Relaxed structures: Bi2O3

The amount of Cd in Bi2O3 was varied, by putting it in place of one Bi atom (5-fold site) in cells of 40 and 20 atoms. In each cell the atoms and the lattice relaxed.

Bi2O3 (P31c), relaxed in PBEsol:
{"group": "P31c", "cell": {"a": 7.693, "c": 6.008}, "sites": [["Bi", "2b", "1/3", "2/3", 0.9967], ["Bi", "6c", 0.152, 0.8035, 0.5057], ["O", "6c", 0.0751, 0.5734, 0.2057], ["O", "6c", 0.1196, 0.2543, 0.8874]]}

Bi2O3 (P31c), relaxed in r2SCAN+D3(BJ):
{"group": "P31c", "cell": {"a": 7.728, "c": 6.024}, "sites": [["Bi", "2b", "1/3", "2/3", 0.9997], ["Bi", "6c", 0.1483, 0.8031, 0.5064], ["O", "6c", 0.078, 0.5806, 0.2038], ["O", "6c", 0.1177, 0.2504, 0.8877]]}

Bi2O3 (P31c), relaxed in HSE06:
{"group": "P31c", "cell": {"a": 7.846, "c": 6.112}, "sites": [["Bi", "2b", "1/3", "2/3", 0.0086], ["Bi", "6c", 0.1377, 0.8009, 0.5071], ["O", "6c", 0.0844, 0.5982, 0.202], ["O", "6c", 0.1139, 0.2461, 0.8857]]}

Cd substituting for Bi (5-fold site) in Bi2O3 (P31c), 6.25% Cd, relaxed in r2SCAN (doubtful: the cells may differ in a second way, such as a distortion that only some of them made, so their differences needn't come from the stated change):
40
Lattice="7.7432 -0.0335 -0.0283 -3.9008 6.826 -0.0601 -0.0448 -0.1328 12.1262" pbc="T T T"
Bi 5.832 1.025 0.01
Bi 4.097 4.493 0.101
Bi 0.069 4.646 0.085
O -1.628 3.98 1.198
O 0.261 6.425 1.182
O 1.291 3.761 1.579
O 6.51 1.005 2.053
O 3.913 5.194 2.204
O 1.697 0.903 2.664
Cd 1.839 5.8 2.792
Bi 3.837 2.177 2.991
Bi 0.181 2.327 3.023
Bi -1.941 5.563 3.072
O 4.309 0.5 4.207
O 5.214 3.39 4.203
O 2.478 2.932 4.425
O 2.324 5.672 5.041
O -2.533 5.935 5.216
O -0.112 1.608 5.254
Bi 3.869 4.295 5.772
Bi 5.596 0.674 5.915
Bi -0.097 4.336 6.021
Bi 1.776 1.227 6.128
O 1.259 3.225 7.191
O 0.414 6.073 7.178
O -1.704 3.894 7.333
O 1.149 0.627 8.22
O 3.558 4.945 8.344
O 6.03 0.791 8.935
Bi 3.877 2.061 9.045
Bi -2.196 5.306 9.012
Bi 1.679 5.583 9.128
Bi 0.071 2.197 9.189
O 2.133 2.645 10.226
O 5.096 3.354 10.201
O 3.7 0.455 10.436
O 0.021 1.526 11.359
O 2.395 5.749 11.44
O -2.393 5.87 11.451
Bi 2.098 1.081 11.913

Cd substituting for Bi (5-fold site) in Bi2O3 (P31c), 6.25% Cd, relaxed in PBEsol:
40
Lattice="7.593 -0.0182 -0.0082 -3.8121 6.7208 -0.0206 -0.013 -0.0449 11.9147" pbc="T T T"
Bi 0.047 4.521 0.001
Bi 5.579 1.054 0.079
Bi 3.939 4.392 0.097
O 1.377 3.357 1.214
O -1.576 3.831 1.233
O 0.244 6.125 1.38
O 6.258 1.058 2.183
O 3.796 5.024 2.25
O 1.579 0.888 2.434
Bi 3.825 2.229 2.946
Cd 1.847 5.781 2.949
Bi 0.144 2.405 2.968
Bi -1.831 5.512 2.981
O 4.056 0.501 4.201
O 5.207 3.272 4.242
O 2.356 2.978 4.314
O -0.072 1.632 5.188
O 2.268 5.679 5.176
O -2.38 5.851 5.233
Bi 3.836 4.278 5.847
Bi 5.486 0.892 5.898
Bi -0.049 4.386 5.89
Bi 1.869 1.224 5.987
O 1.325 3.309 7.144
O 0.221 6.127 7.132
O -1.605 3.768 7.241
O 1.354 0.738 8.187
O 3.631 4.938 8.238
O 6.057 0.864 8.362
Bi 3.807 2.179 8.882
Bi 0.088 2.312 8.941
Bi -1.982 5.36 8.931
Bi 1.648 5.642 8.969
O 2.149 2.784 10.145
O 5.14 3.293 10.13
O 3.903 0.465 10.171
O -0.076 1.638 11.202
O 2.313 5.76 11.297
O -2.349 5.867 11.255
Bi 1.938 1.264 11.869

Cd substituting for Bi (5-fold site) in Bi2O3 (P31c), 6.25% Cd, relaxed in r2SCAN+D3(BJ) (doubtful: the cells may differ in a second way, such as a distortion that only some of them made, so their differences needn't come from the stated change):
40
Lattice="7.6613 -0.0239 -0.0193 -3.8515 6.7429 -0.0456 -0.0308 -0.099 11.9713" pbc="T T T"
Bi 5.749 1.068 0.031
Bi 0.063 4.578 0.049
Bi 4.014 4.42 0.108
O -1.595 3.855 1.184
O 0.188 6.321 1.218
O 1.331 3.695 1.508
O 6.411 0.982 2.071
O 3.884 5.106 2.215
O 1.658 0.903 2.605
Cd 1.814 5.706 2.803
Bi 3.816 2.181 2.936
Bi 0.153 2.338 2.988
Bi -1.871 5.516 3.021
O 4.207 0.49 4.169
O 5.207 3.291 4.201
O 2.433 2.962 4.337
O 2.309 5.65 5.05
O -0.09 1.61 5.206
O -2.462 5.856 5.189
Bi 3.83 4.249 5.75
Bi 5.519 0.755 5.865
Bi -0.076 4.319 5.923
Bi 1.81 1.211 6.038
O 1.31 3.253 7.115
O 0.336 6.062 7.11
O -1.641 3.797 7.259
O 1.194 0.659 8.134
O 3.578 4.909 8.263
O 5.999 0.815 8.745
Bi 3.843 2.095 8.913
Bi -2.091 5.286 8.92
Bi 0.07 2.232 9.048
Bi 1.675 5.537 9.022
O 2.139 2.706 10.127
O 5.106 3.313 10.106
O 3.676 0.463 10.283
O 0.017 1.578 11.244
O 2.365 5.735 11.313
O -2.373 5.828 11.312
Bi 2.09 1.111 11.796

Cd substituting for Bi (5-fold site) in Bi2O3 (P31c), 6.25% Cd, relaxed in HSE06 (doubtful: the cells may differ in a second way, such as a distortion that only some of them made, so their differences needn't come from the stated change):
40
Lattice="7.859 -0.1446 -0.0755 -4.056 6.9718 -0.057 -0.1172 -0.1693 12.246" pbc="T T T"
Bi 5.966 0.911 -0.013
Bi 4.182 4.552 0.062
Bi -0.014 4.726 0.158
O -1.765 4.178 1.174
O 0.368 6.501 1.181
O 1.111 3.806 1.699
O 6.667 1.004 2.067
O 3.906 5.253 2.127
O 1.775 0.813 2.631
Cd 1.868 5.893 2.779
Bi 3.868 2.094 3.023
Bi 0.369 2.24 3.086
Bi -2.105 5.607 3.168
O 5.061 3.483 4.183
O 4.328 0.517 4.321
O 2.377 2.883 4.301
O 2.19 5.677 4.983
O -0.173 1.624 5.159
O -2.82 6.101 5.263
Bi 3.761 4.316 5.743
Bi 5.64 0.471 5.956
Bi -0.282 4.373 6.106
Bi 1.642 1.226 6.222
O 1.023 3.182 7.194
O 0.36 6.089 7.188
O -1.928 4.022 7.369
O 0.972 0.592 8.202
O 3.434 4.923 8.493
O 6.057 0.667 9.074
Bi -2.421 5.322 9.079
Bi 3.925 1.921 9.15
Bi 0.023 2.149 9.296
Bi 1.615 5.611 9.276
O 2.095 2.457 10.234
O 5.089 3.317 10.206
O 3.767 0.424 10.616
O -0.012 1.481 11.457
O 2.315 5.782 11.483
O -2.538 5.988 11.541
Bi 2.063 1.05 11.962

Cd substituting for Bi (5-fold site) in Bi2O3 (P31c), 12.5% Cd, relaxed in r2SCAN:
20
Lattice="0.0256 0.0258 -6.0052 3.8836 -6.9808 0.0136 -3.7486 -6.9042 0.046" pbc="T T T"
Bi 0.128 -9.268 -5.932
Bi 1.841 -6.135 -5.926
Bi -1.91 -5.603 -5.934
Bi 0.196 -2.385 -5.943
O 1.358 -10.54 -4.756
O -1.528 -9.734 -4.68
O 0.511 -7.618 -4.658
O 2.473 -5.723 -3.805
O -0.063 -1.701 -3.73
O -2.316 -6.074 -3.648
Bi 0.132 -4.58 -2.959
Bi 0.356 -11.452 -2.937
Bi -1.876 -8.23 -2.937
Cd 1.998 -7.732 -2.914
O 1.377 -3.348 -1.775
O 0.446 -6.29 -1.722
O -1.541 -4.076 -1.706
O -0.008 -12.276 -0.702
O 2.396 -8.048 -0.69
O -2.328 -7.744 -0.593

Cd substituting for Bi (5-fold site) in Bi2O3 (P31c), 12.5% Cd, relaxed in PBEsol:
20
Lattice="0.001 0.023 -5.9163 3.7752 -6.8347 0.0262 -3.708 -6.7955 0.0273" pbc="T T T"
Bi 1.711 -5.887 -5.863
Bi -1.846 -5.495 -5.892
Bi 0.137 -2.382 -5.861
O 1.37 -10.289 -4.682
O -1.53 -9.676 -4.609
O 0.308 -7.448 -4.548
O 2.344 -5.657 -3.69
O -0.058 -1.722 -3.658
O -2.277 -5.943 -3.571
Bi 0.084 -4.501 -2.969
Bi 0.194 -11.177 -2.902
Bi -1.797 -8.026 -2.931
Cd 1.866 -7.664 -2.88
O 0.235 -6.269 -1.727
O 1.418 -3.424 -1.684
O -1.522 -3.881 -1.646
O -0.045 -12.01 -0.713
O 2.279 -7.86 -0.637
O -2.275 -7.65 -0.62
Bi 0.084 -9.1 0.008

Cd substituting for Bi (5-fold site) in Bi2O3 (P31c), 12.5% Cd, relaxed in r2SCAN+D3(BJ):
20
Lattice="0.0131 0.0244 -5.9337 3.8186 -6.8291 0.0203 -3.7363 -6.7823 0.0365" pbc="T T T"
Bi 1.768 -5.908 -5.866
Bi -1.873 -5.485 -5.888
Bi 0.155 -2.362 -5.873
O 1.353 -10.274 -4.692
O -1.528 -9.617 -4.635
O 0.381 -7.424 -4.593
O 2.42 -5.651 -3.723
O -0.053 -1.696 -3.674
O -2.301 -5.949 -3.58
Bi 0.091 -4.512 -2.958
Bi 0.246 -11.189 -2.905
Bi -1.845 -8.05 -2.915
Cd 1.9 -7.655 -2.884
O 0.309 -6.245 -1.724
O -1.531 -3.915 -1.678
O 1.391 -3.377 -1.723
O -0.026 -12.002 -0.7
O 2.341 -7.849 -0.639
O -2.32 -7.619 -0.606
Bi 0.08 -9.081 0.03

Cd substituting for Bi (5-fold site) in Bi2O3 (P31c), 12.5% Cd, relaxed in HSE06:
20
Lattice="0.0526 0.0306 -6.0336 3.9506 -7.1765 0.0012 -3.7578 -7.0667 0.0677" pbc="T T T"
Bi 0.243 -2.4 -5.968
Bi 0.181 -9.537 -5.888
Bi 1.971 -6.427 -5.936
Bi -1.952 -5.782 -5.913
O 1.364 -10.866 -4.779
O -1.499 -9.893 -4.664
O 0.669 -7.887 -4.677
O 2.549 -5.861 -3.899
O -0.054 -1.666 -3.801
O -2.327 -6.216 -3.707
Bi 0.482 -11.788 -2.961
Bi -1.906 -8.475 -2.94
Cd 2.119 -7.853 -2.927
Bi 0.164 -4.678 -2.918
O -1.538 -4.257 -1.751
O 1.332 -3.307 -1.842
O 0.627 -6.306 -1.663
O 0.005 -12.665 -0.665
O 2.453 -8.304 -0.75
O -2.352 -7.914 -0.53
